Relaxed structures: Sc6HfZrO2

In Sc6HfZrO2, every Hf atom was replaced by Ti or Sn. Each began in the structure of Sc6HfZrO2, and the atoms and the lattice relaxed within its symmetry.

Sc6HfZrO2 (Cm), relaxed in MS0 (VASP):
{"group": "Cm", "cell": {"a": 10.349, "b": 6.511, "c": 5.694, "beta": 90.03}, "sites": [["Hf", "2a", 0.0037, 0.5, 0.0422], ["O", "2a", 0.1307, 0, 0.6917], ["O", "2a", 0.3722, 0.5, 0.6876], ["Sc", "2a", 0.2467, 0, 0.3637], ["Sc", "2a", 0.4996, 0.5, 0.9979], ["Sc", "4b", 0.0019, 0.2478, 0.5328], ["Sc", "4b", 0.252, 0.2539, 0.842], ["Zr", "2a", 0.2501, 0.5, 0.3523]]}

Sc6ZrTiO2 (Cm), relaxed in PBEsol (our DFT code):
{"group": "Cm", "cell": {"a": 10.113, "b": 6.37, "c": 5.566, "beta": 90.13}, "sites": [["O", "2a", 0.1313, 0, 0.6932], ["O", "2a", 0.3716, 0.5, 0.6902], ["Sc", "2a", 0.2497, 0, 0.3621], ["Sc", "2a", 0.4999, 0.5, 0.0041], ["Sc", "4b", 0.0018, 0.2477, 0.5308], ["Sc", "4b", 0.2515, 0.253, 0.843], ["Ti", "2a", 0.0032, 0.5, 0.0376], ["Zr", "2a", 0.2485, 0.5, 0.3501]]}

Sc6ZrTiO2 (Cm), relaxed in HSE06 (our DFT code):
{"group": "Cm", "cell": {"a": 10.277, "b": 6.445, "c": 5.629, "beta": 90.02}, "sites": [["O", "2a", 0.1303, 0, 0.6936], ["O", "2a", 0.3729, 0.5, 0.6883], ["Sc", "2a", 0.2484, 0, 0.3676], ["Sc", "2a", 0.4984, 0.5, 0.997], ["Sc", "4b", 0.0022, 0.2488, 0.533], ["Sc", "4b", 0.2511, 0.2555, 0.8407], ["Ti", "2a", 0.0063, 0.5, 0.0398], ["Zr", "2a", 0.2478, 0.5, 0.3513]]}

Sc6ZrSnO2 (Cm), relaxed in PBEsol (our DFT code):
{"group": "Cm", "cell": {"a": 10.237, "b": 6.267, "c": 5.613, "beta": 90.1}, "sites": [["O", "2a", 0.1289, 0, 0.299], ["O", "2a", 0.3742, 0.5, 0.3052], ["Sc", "2a", 0.249, 0, 0.636], ["Sc", "2a", 0.4971, 0.5, 0.9847], ["Sc", "4b", 0.0029, 0.2444, 0.4745], ["Sc", "4b", 0.2506, 0.2524, 0.1635], ["Sn", "2a", 0.0008, 0.5, 0.9731], ["Zr", "2a", 0.2538, 0.5, 0.6411]]}

Sc6ZrSnO2 (Cm), relaxed in MS0 (VASP):
{"group": "Cm", "cell": {"a": 10.433, "b": 6.313, "c": 5.745, "beta": 90.17}, "sites": [["O", "2a", 0.1271, 0, 0.705], ["O", "2a", 0.3755, 0.5, 0.6945], ["Sc", "2a", 0.2469, 0, 0.3611], ["Sc", "2a", 0.4966, 0.5, 0.0161], ["Sc", "4b", 0.0025, 0.2471, 0.5296], ["Sc", "4b", 0.2509, 0.2527, 0.8298], ["Sn", "2a", 0.0015, 0.5, 0.0327], ["Zr", "2a", 0.2564, 0.5, 0.3566]]}

Sc6ZrSnO2 (Cm), relaxed in HSE06 (our DFT code):
{"group": "Cm", "cell": {"a": 10.402, "b": 6.298, "c": 5.716, "beta": 90.29}, "sites": [["O", "2a", 0.1275, 0, 0.7072], ["O", "2a", 0.3761, 0.5, 0.695], ["Sc", "2a", 0.2452, 0, 0.3669], ["Sc", "2a", 0.4962, 0.5, 0.0132], ["Sc", "4b", 0.0029, 0.2454, 0.5286], ["Sc", "4b", 0.2511, 0.2544, 0.8289], ["Sn", "2a", 0.0014, 0.5, 0.0307], ["Zr", "2a", 0.2565, 0.5, 0.3569]]}

Sc6ZrTiO2 (Cm), held on the lattice of Sc6HfZrO2, relaxed in r2SCAN (our DFT code):
{"group": "Cm", "cell": {"a": 10.312, "b": 6.465, "c": 5.712, "beta": 90.02}, "sites": [["O", "2a", 0.1307, 0, 0.3067], ["O", "2a", 0.3721, 0.5, 0.3101], ["Sc", "2a", 0.2468, 0, 0.6355], ["Sc", "2a", 0.4995, 0.5, 0.0017], ["Sc", "4b", 0.0019, 0.2479, 0.4664], ["Sc", "4b", 0.2514, 0.2537, 0.161], ["Ti", "2a", 0.0045, 0.5, 0.9577], ["Zr", "2a", 0.2505, 0.5, 0.6486]]}

Sc6ZrTiO2 (Cm), held on the lattice of Sc6HfZrO2, relaxed in PBEsol (our DFT code):
{"group": "Cm", "cell": {"a": 10.167, "b": 6.413, "c": 5.627, "beta": 90.05}, "sites": [["O", "2a", 0.1313, 0, 0.6932], ["O", "2a", 0.3714, 0.5, 0.6901], ["Sc", "2a", 0.2491, 0, 0.3631], ["Sc", "2a", 0.4997, 0.5, 0.0022], ["Sc", "4b", 0.0018, 0.2472, 0.5318], ["Sc", "4b", 0.2513, 0.2532, 0.8415], ["Ti", "2a", 0.0038, 0.5, 0.0384], ["Zr", "2a", 0.2491, 0.5, 0.3511]]}

Sc6ZrTiO2 (Cm), held on the lattice of Sc6HfZrO2, relaxed in HSE06 (our DFT code):
{"group": "Cm", "cell": {"a": 10.353, "b": 6.498, "c": 5.703, "beta": 90.09}, "sites": [["O", "2a", 0.1301, 0, 0.3064], ["O", "2a", 0.3729, 0.5, 0.3114], ["Sc", "2a", 0.2477, 0, 0.6309], ["Sc", "2a", 0.498, 0.5, 0.0054], ["Sc", "4b", 0.0024, 0.2484, 0.4655], ["Sc", "4b", 0.2507, 0.256, 0.1616], ["Ti", "2a", 0.0076, 0.5, 0.9598], ["Zr", "2a", 0.2483, 0.5, 0.6473]]}
